Relaxed structures: Ge3Si4C3

Biaxial strain was applied to Ge3Si4C3 in the (100) plane. Positive strain is tensile. Indices refer to the conventional cell of the ordered crystal (Cm). The atoms and the rest of the lattice relaxed, so that the only stress is the imposed one.

Ge3Si4C3 (Cm), relaxed in HSE06:
{"group": "Cm", "cell": {"a": 18.376, "b": 3.337, "c": 4.79, "beta": 104.94}, "sites": [["C", "2a", 0.0827, 0, 0.327], ["C", "2a", 0.4142, 0.5, 0.1614], ["C", "2a", 0.499, 0, 0.7731], ["Ge", "2a", 0.1832, 0, 0.6107], ["Ge", "2a", 0.1955, 0.5, 0.9692], ["Ge", "2a", 0.4991, 0.5, 0.5276], ["Si", "2a", 0.0813, 0.5, 0.1118], ["Si", "2a", 0.3082, 0, 0.5608], ["Si", "2a", 0.3213, 0.5, 0.2626], ["Si", "2a", 0.4154, 0, 0.946]]}

Ge3Si4C3 (Cm), +0.5% biaxial strain in the (100) plane, relaxed in r2SCAN:
{"group": "Cm", "cell": {"a": 18.319, "b": 3.367, "c": 4.829, "beta": 105.14}, "sites": [["C", "2a", 0.0833, 0, 0.3271], ["C", "2a", 0.4136, 0.5, 0.1601], ["C", "2a", 0.4992, 0, 0.7739], ["Ge", "2a", 0.1837, 0, 0.6163], ["Ge", "2a", 0.1953, 0.5, 0.9653], ["Ge", "2a", 0.4992, 0.5, 0.527], ["Si", "2a", 0.0819, 0.5, 0.1125], ["Si", "2a", 0.3081, 0, 0.5585], ["Si", "2a", 0.3206, 0.5, 0.2638], ["Si", "2a", 0.4151, 0, 0.9454]]}

Ge3Si4C3 (Cm), +0.5% biaxial strain in the (100) plane, relaxed in PBEsol:
{"group": "Cm", "cell": {"a": 18.455, "b": 3.322, "c": 4.79, "beta": 104.89}, "sites": [["C", "2a", 0.001, 0.5, 0.2274], ["C", "2a", 0.0854, 0, 0.8383], ["C", "2a", 0.4176, 0.5, 0.6731], ["Ge", "2a", 0.0009, 0, 0.4725], ["Ge", "2a", 0.3046, 0, 0.0268], ["Ge", "2a", 0.3168, 0.5, 0.3923], ["Si", "2a", 0.0842, 0.5, 0.054], ["Si", "2a", 0.1786, 0, 0.7405], ["Si", "2a", 0.1917, 0.5, 0.4362], ["Si", "2a", 0.4192, 0, 0.8889]]}

Ge3Si4C3 (Cm), +0.5% biaxial strain in the (100) plane, relaxed in HSE06:
{"group": "Cm", "cell": {"a": 18.327, "b": 3.353, "c": 4.815, "beta": 105.07}, "sites": [["C", "2a", 0.0009, 0.5, 0.2268], ["C", "2a", 0.0859, 0, 0.8391], ["C", "2a", 0.4172, 0.5, 0.6731], ["Ge", "2a", 0.0009, 0, 0.4724], ["Ge", "2a", 0.3045, 0, 0.0327], ["Ge", "2a", 0.3167, 0.5, 0.3875], ["Si", "2a", 0.0847, 0.5, 0.0538], ["Si", "2a", 0.1788, 0, 0.7365], ["Si", "2a", 0.1918, 0.5, 0.4404], ["Si", "2a", 0.4185, 0, 0.8877]]}

Ge3Si4C3 (Cm), +1% biaxial strain in the (100) plane, relaxed in r2SCAN:
{"group": "Cm", "cell": {"a": 18.272, "b": 3.384, "c": 4.854, "beta": 105.25}, "sites": [["C", "2a", 0.0008, 0.5, 0.226], ["C", "2a", 0.0865, 0, 0.8403], ["C", "2a", 0.4165, 0.5, 0.673], ["Ge", "2a", 0.0008, 0, 0.473], ["Ge", "2a", 0.3047, 0, 0.0365], ["Ge", "2a", 0.3162, 0.5, 0.3819], ["Si", "2a", 0.0851, 0.5, 0.0545], ["Si", "2a", 0.1795, 0, 0.7352], ["Si", "2a", 0.192, 0.5, 0.4427], ["Si", "2a", 0.4179, 0, 0.8871]]}

Ge3Si4C3 (Cm), +1% biaxial strain in the (100) plane, relaxed in PBEsol:
{"group": "Cm", "cell": {"a": 18.386, "b": 3.339, "c": 4.814, "beta": 105.03}, "sites": [["C", "2a", 0.0825, 0, 0.3266], ["C", "2a", 0.4145, 0.5, 0.161], ["C", "2a", 0.499, 0, 0.7726], ["Ge", "2a", 0.1832, 0, 0.6101], ["Ge", "2a", 0.1954, 0.5, 0.9707], ["Ge", "2a", 0.4991, 0.5, 0.5277], ["Si", "2a", 0.081, 0.5, 0.1119], ["Si", "2a", 0.3082, 0, 0.5619], ["Si", "2a", 0.3214, 0.5, 0.2612], ["Si", "2a", 0.4156, 0, 0.9464]]}

Ge3Si4C3 (Cm), +1% biaxial strain in the (100) plane, relaxed in HSE06:
{"group": "Cm", "cell": {"a": 18.272, "b": 3.37, "c": 4.839, "beta": 105.19}, "sites": [["C", "2a", 0.083, 0, 0.3269], ["C", "2a", 0.4139, 0.5, 0.1605], ["C", "2a", 0.4991, 0, 0.7732], ["Ge", "2a", 0.1834, 0, 0.6148], ["Ge", "2a", 0.1955, 0.5, 0.9651], ["Ge", "2a", 0.4991, 0.5, 0.5277], ["Si", "2a", 0.0817, 0.5, 0.1129], ["Si", "2a", 0.3081, 0, 0.5583], ["Si", "2a", 0.321, 0.5, 0.2643], ["Si", "2a", 0.4152, 0, 0.9464]]}

Ge3Si4C3 (Cm), +1.5% biaxial strain in the (100) plane, relaxed in r2SCAN:
{"group": "Cm", "cell": {"a": 18.226, "b": 3.401, "c": 4.878, "beta": 105.37}, "sites": [["C", "2a", 0.0837, 0, 0.327], ["C", "2a", 0.4133, 0.5, 0.1594], ["C", "2a", 0.4992, 0, 0.7742], ["Ge", "2a", 0.1839, 0, 0.62], ["Ge", "2a", 0.1953, 0.5, 0.9616], ["Ge", "2a", 0.4992, 0.5, 0.527], ["Si", "2a", 0.0823, 0.5, 0.1134], ["Si", "2a", 0.308, 0, 0.556], ["Si", "2a", 0.3204, 0.5, 0.2658], ["Si", "2a", 0.4148, 0, 0.9456]]}

Ge3Si4C3 (Cm), +1.5% biaxial strain in the (100) plane, relaxed in PBEsol:
{"group": "Cm", "cell": {"a": 18.332, "b": 3.355, "c": 4.838, "beta": 105.16}, "sites": [["C", "2a", 0.0826, 0, 0.3263], ["C", "2a", 0.4144, 0.5, 0.1605], ["C", "2a", 0.499, 0, 0.7726], ["Ge", "2a", 0.1833, 0, 0.6118], ["Ge", "2a", 0.1954, 0.5, 0.9688], ["Ge", "2a", 0.4991, 0.5, 0.5279], ["Si", "2a", 0.0812, 0.5, 0.1126], ["Si", "2a", 0.3083, 0, 0.5603], ["Si", "2a", 0.3213, 0.5, 0.2626], ["Si", "2a", 0.4155, 0, 0.9467]]}

Ge3Si4C3 (Cm), +1.5% biaxial strain in the (100) plane, relaxed in HSE06:
{"group": "Cm", "cell": {"a": 18.217, "b": 3.386, "c": 4.863, "beta": 105.31}, "sites": [["C", "2a", 0.0009, 0.5, 0.2266], ["C", "2a", 0.0863, 0, 0.8399], ["C", "2a", 0.4168, 0.5, 0.6732], ["Ge", "2a", 0.0009, 0, 0.4723], ["Ge", "2a", 0.3046, 0, 0.0374], ["Ge", "2a", 0.3165, 0.5, 0.3827], ["Si", "2a", 0.085, 0.5, 0.0536], ["Si", "2a", 0.1792, 0, 0.7346], ["Si", "2a", 0.1919, 0.5, 0.4431], ["Si", "2a", 0.418, 0, 0.8866]]}

Ge3Si4C3 (Cm), +1.5% biaxial strain in the (100) plane, other dimensions held, relaxed in r2SCAN:
{"group": "Cm", "cell": {"a": 18.39, "b": 3.401, "c": 4.878, "beta": 105.23}, "sites": [["C", "2a", 0.0836, 0, 0.3274], ["C", "2a", 0.4133, 0.5, 0.1599], ["C", "2a", 0.4992, 0, 0.7748], ["Ge", "2a", 0.1839, 0, 0.6186], ["Ge", "2a", 0.1953, 0.5, 0.9628], ["Ge", "2a", 0.4992, 0.5, 0.5267], ["Si", "2a", 0.0821, 0.5, 0.1127], ["Si", "2a", 0.3081, 0, 0.5567], ["Si", "2a", 0.3205, 0.5, 0.2652], ["Si", "2a", 0.4149, 0, 0.9452]]}

Ge3Si4C3 (Cm), +1.5% biaxial strain in the (100) plane, other dimensions held, relaxed in PBEsol:
{"group": "Cm", "cell": {"a": 18.545, "b": 3.355, "c": 4.838, "beta": 104.96}, "sites": [["C", "2a", 0.0826, 0, 0.3268], ["C", "2a", 0.4143, 0.5, 0.1613], ["C", "2a", 0.499, 0, 0.7735], ["Ge", "2a", 0.1832, 0, 0.6101], ["Ge", "2a", 0.1954, 0.5, 0.9704], ["Ge", "2a", 0.4991, 0.5, 0.5273], ["Si", "2a", 0.081, 0.5, 0.1115], ["Si", "2a", 0.3083, 0, 0.5615], ["Si", "2a", 0.3214, 0.5, 0.2617], ["Si", "2a", 0.4157, 0, 0.946]]}

Ge3Si4C3 (Cm), +1.5% biaxial strain in the (100) plane, other dimensions held, relaxed in HSE06:
{"group": "Cm", "cell": {"a": 18.401, "b": 3.386, "c": 4.863, "beta": 105.16}, "sites": [["C", "2a", 0.0009, 0.5, 0.2259], ["C", "2a", 0.0863, 0, 0.8393], ["C", "2a", 0.4168, 0.5, 0.6727], ["Ge", "2a", 0.0009, 0, 0.4727], ["Ge", "2a", 0.3046, 0, 0.0357], ["Ge", "2a", 0.3166, 0.5, 0.3847], ["Si", "2a", 0.0848, 0.5, 0.054], ["Si", "2a", 0.179, 0, 0.7353], ["Si", "2a", 0.1918, 0.5, 0.4423], ["Si", "2a", 0.4182, 0, 0.8874]]}
